Relaxed structures: MgPd

In MgPd, every Mg atom was replaced by Li, Zn or Cd. Each began in the structure of MgPd, and the atoms and the lattice relaxed within its symmetry.

ZnPd (Pm-3m), unstable to distortion according to a learned potential, relaxed in PBE (VASP):
{"group": "Pm-3m", "cell": {"a": 3.07}, "sites": [["Pd", "1a", 0, 0, 0], ["Zn", "1b", 0.5, 0.5, 0.5]]}

CdPd (Pm-3m), unstable to distortion according to a learned potential, relaxed in PBE (VASP):
{"group": "Pm-3m", "cell": {"a": 3.279}, "sites": [["Cd", "1b", 0.5, 0.5, 0.5], ["Pd", "1a", 0, 0, 0]]}

LiPd (Pm-3m), held on the lattice of MgPd, relaxed in PBE (VASP):
{"group": "Pm-3m", "cell": {"a": 3.188}, "sites": [["Li", "1b", 0.5, 0.5, 0.5], ["Pd", "1a", 0, 0, 0]]}
